RuPd2Ni3GeSi2 (Amm2)

This crystal was modelled from Pd3Ni3GeSi2 (P-62m; itself made from PdNiSi by substitution) by replacing 33.3% of the Pd by Ru in an ordered pattern.

How was it computed?
VASP relaxed the cell in r2SCAN, with PBE PAW potentials (Si, Ni, Ge_d, Ru_pv, Pd), a 500 eV cutoff, Gaussian smearing of 0.1 eV. That geometry also served for the hybrid HSE06 (VASP). A copy was also relaxed with PBEsol (VASP).

Computing times, on virtual CPUs of a shared Intel Xeon server
Method | k-points | One run
r2SCAN (VASP) | 6×6×8 | 3.7 min on 6 CPUs
PBEsol (VASP) | 6×6×8 | 3.5 min on 1 CPU
OFR2 (VASP) | 6×6×8 | 2.5 min on 4 CPUs
HSE06 (VASP) | 6×6×8 | 50 min on 16 CPUs
One run is the wall time to compute the 9-atom cell from scratch, at fixed geometry with those k-points, plus any analysis of its bands, orbitals and charges, which differs between methods. HSE06 (VASP) takes its exact exchange from every second k-point along each axis.

The properties listed below are for a state with no moment on Ni. HSE06 tends to make a metal's bands too wide and its moments too large, so a GGA is often nearer to measurement. The density of states is a broadened average over interpolated bands, and can be 20% or more from the value at the Fermi level itself.

Where are the atoms?
The crystal is orthorhombic (Amm2). Its primitive cell in extended XYZ format, in Å:
9
Lattice="5.8906 0.1418 0 -2.8225 5.1723 0 0 0 3.6751" pbc="T T T"
Si 2.905 1.827 0
Si 0.13 3.429 0
Ni 2.31 4 0
Ni -1.307 5.186 0
Ni 5.145 1.461 0
Ge 0.028 0.048 1.838
Ru 1.268 2.197 1.838
Pd 3.424 0.094 1.838
Pd -1.631 3.013 1.838

What does the calculation predict?
Method | Formation energy (eV/atom) | Volume per atom (Å³) | Density of states within 0.4 eV of E_F (states/eV per atom)
r2SCAN | −0.465 | 12.60 | 0.48
HSE06 | n/a | n/a | 0.31
PBEsol | −0.533 | 12.45 | 0.50

It has no band gap in r2SCAN, and the states at the Fermi level are mainly Ru d and Ni d. It has none in HSE06 either. r2SCAN in the program GPAW has no result, as it didn't converge within the allowed steps.

What is known of its stability?
At 0 K, the machine-learned potential PET-OMat-S finds no imaginary vibration in a supercell of 72 atoms. Its r2SCAN energy of mixing from Pd3Ni3GeSi2 and Ru3Ni3GeSi2 in the P-62m structure is +29 meV/atom.